Y2SnTe4 (C2/m)

The starting structure is a calculated one from the Alexandria database (agm003463023).

r2SCAN: meta-GGA DFT (our DFT code), gave the structure
HSE06: hybrid DFT (our DFT code), at the r2SCAN geometry
PBEsol: plane-wave DFT (our DFT code), relaxed for itself
PET-MAD-S 1.6: machine-learned potential, relaxed for itself

Computing times, on virtual CPUs of a shared Intel Xeon server
Method | k-points | One run
r2SCAN (our DFT code) | 6×4×6 | 2.5 min on 2 CPUs
r2SCAN (VASP) | 6×4×6 | not given
PBEsol (our DFT code) | 6×4×6 | 2.8 min on 1 CPU
r2SCAN+D3(BJ)-ATM (our DFT code) | 6×4×6 | 2.3 min on 1 CPU
HSE06 (our DFT code) | 4×2×4 | 2.3 min on 2 CPUs
HSE12s+SOC (our DFT code) | 4×2×4 | 9.6 min on 4 CPUs
PET-MAD-S 1.6 | n/a | under 1 s on 1 CPU
One run is the wall time to compute the 7-atom cell from scratch, at fixed geometry with those k-points, plus any analysis of its bands, orbitals and charges, which differs between methods. Semilocal runs correct the energies, forces and stresses of HSE06 (our DFT code) and HSE12s+SOC (our DFT code) for a coarse k-mesh, and a single run's time leaves them out.

Spin-orbit coupling is left out of the properties listed below, though the crystal holds Te. The HSE06 k-mesh is coarse, which can put its gap about 0.1 eV off.

The crystal is monoclinic (C2/m). Its primitive cell in fractional coordinates:
a, b, c = 4.41, 7.652, 8.553 Å; α, β, γ = 114.88°, 104.94°, 90°
Y 0.2625 0.277 0.5251
Y 0.7375 0.723 0.4749
Sn 0 0 0
Te 0.1255 0.4549 0.251
Te 0.8745 0.5451 0.749
Te 0.3618 0.0152 0.7235
Te 0.6382 0.9848 0.2765

Y has 6 Te at 3.03 to 3.18 Å; Sn has 6 Te at 3.18 to 3.21 Å.

Property | r2SCAN | HSE06 | PBEsol | PET-MAD-S 1.6
Band gap (eV) | 0.70 | 0.93 | 0.32 | n/a
Formation energy (eV/atom) | −1.252 | n/a | −1.050 | −1.257
Volume per atom (Å³) | 35.86 | n/a | 34.21 | 35.79
Bulk modulus (GPa) | n/a | n/a | 32 | 28
Harmonic-mean electron mass (m_e) | n/a | 0.284 | 0.262 | n/a
Harmonic-mean hole mass (m_e) | 0.62 | 0.53 | 0.45 | n/a
Shear modulus (GPa) | n/a | n/a | 16 | 16
Debye temperature from elasticity (K) | n/a | n/a | 175 | 171
Highest TO phonon at Γ (cm⁻¹) | n/a | n/a | 178 | 175

In r2SCAN the gap is indirect; the valence edge is mainly Te p; the conduction edge is mainly Y d and Sn p.

At 0 K, PBEsol finds no imaginary vibration at the zone centre.